Relaxed structures: Nb3VAu2

In Nb3VAu2, every Nb atom was replaced by Ti, Zr, Mo or Ta. Each began in the structure of Nb3VAu2, and the atoms and the lattice relaxed within its symmetry.

Nb3VAu2 (P1), relaxed in HSE06:
6
Lattice="1.7647 2.1285 0.0023 3.4702 -4.2086 -0.0037 -1.751 -0.0182 -6.7794" pbc="T T T"
Nb 1.754 -2.107 -4.518
Nb -0.024 -0.008 -4.546
V 3.486 -2.099 -2.372
Nb 1.753 0.013 -2.299
Au 1.796 -2.065 -0.082
Au 5.172 -2.115 -0.102

Zr3VAu2 (started in Cm), relaxed in r2SCAN (doubtful: the result may have an error that comes from the set-up or the analysis):
6
Lattice="2.2504 2.251 -0.0002 4.7551 -4.7551 -0.0744 -2.2705 0.0171 -5.4436" pbc="T T T"
Zr 0.032 -0.032 -3.759
Zr 2.385 -2.388 -3.63
V 4.764 -2.514 -1.987
Zr 2.282 -0.034 -1.584
Au 2.578 -2.578 -0.317
Au 4.563 -4.562 -0.156

Zr3VAu2 (started in Cm), relaxed in HSE06 (doubtful: the result may have an error that comes from the set-up or the analysis):
6
Lattice="2.2391 2.2434 -0.0001 4.7418 -4.7501 -0.0755 -2.2619 0.0195 -5.4556" pbc="T T T"
Zr 0.032 -0.033 -3.757
Zr 2.376 -2.386 -3.64
V 4.753 -2.512 -1.998
Zr 2.27 -0.036 -1.589
Au 2.577 -2.58 -0.326
Au 4.545 -4.557 -0.151

VMo3Au2 (P1), relaxed in r2SCAN:
6
Lattice="1.6351 2.1676 -0.0038 3.2396 -4.3089 -0.0139 -1.6044 -0.0155 -6.7147" pbc="T T T"
Mo 0.024 -0.005 -4.501
Mo 1.655 -2.175 -4.414
V 3.252 -2.185 -2.415
Mo 1.609 0.016 -2.31
Au 4.758 -2.222 -0.095
Au 1.739 -2.039 -0.104

VMo3Au2 (P1), relaxed in HSE06:
6
Lattice="1.6454 2.1518 -0.0248 3.2488 -4.2694 -0.0855 -1.4936 -0.0419 -6.6745" pbc="T T T"
Mo 1.841 -2.147 -4.453
Mo 0.192 -0.004 -4.481
V 3.197 -2.158 -2.463
Mo 1.585 -0.001 -2.35
Au 4.785 -2.213 -0.208
Au 1.728 -2.049 -0.119

Ta3VAu2 (P1), relaxed in r2SCAN:
6
Lattice="1.7926 2.1401 0.0029 3.5579 -4.2583 -0.0104 -1.7813 -0.0185 -6.6437" pbc="T T T"
Ta -0.037 -0.031 -4.463
Ta 1.826 -2.113 -4.443
V 3.56 -2.137 -2.32
Ta 1.793 0.003 -2.253
Au 1.825 -2.105 -0.067
Au 5.3 -2.139 -0.115

Ta3VAu2 (P1), relaxed in HSE06:
6
Lattice="1.7812 2.1457 0.0034 3.5104 -4.2484 -0.0096 -1.7653 -0.0237 -6.6951" pbc="T T T"
Ta 1.799 -2.107 -4.468
Ta -0.04 -0.032 -4.488
V 3.525 -2.123 -2.347
Ta 1.775 0.008 -2.277
Au 1.808 -2.092 -0.067
Au 5.234 -2.134 -0.115

VMo3Au2 (P1), held on the lattice of Nb3VAu2, relaxed in PBEsol:
6
Lattice="1.7482 2.1187 0.0029 3.469 -4.2152 -0.0118 -1.7356 -0.0191 -6.7167" pbc="T T T"
Au 0.042 -2.064 -6.665
Mo 1.917 -2.138 -4.479
Mo -0.031 -0.004 -4.475
V 3.297 -2.115 -2.345
Mo 1.803 -0.013 -2.33
Au 1.682 2.094 -0.226

VMo3Au2 (P1), held on the lattice of Nb3VAu2, relaxed in r2SCAN:
6
Lattice="1.7724 2.1326 0.0025 3.5142 -4.2405 -0.0114 -1.7587 -0.0189 -6.7511" pbc="T T T"
Au 0.046 -2.073 -6.671
Mo 2.001 -2.163 -4.496
Mo 0.025 0.011 -4.479
V 3.276 -2.112 -2.361
Mo 1.787 -0.028 -2.356
Au 1.691 2.104 -0.263

VMo3Au2 (P1), held on the lattice of Nb3VAu2, relaxed in HSE06:
6
Lattice="1.7624 2.126 0.0028 3.4767 -4.2129 -0.0058 -1.7504 -0.0184 -6.7775" pbc="T T T"
Au 0.057 -2.049 -6.688
Mo 1.998 -2.143 -4.498
Mo 0.074 0.028 -4.473
V 3.212 -2.078 -2.384
Mo 1.728 -0.033 -2.386
Au 1.659 2.065 -0.263
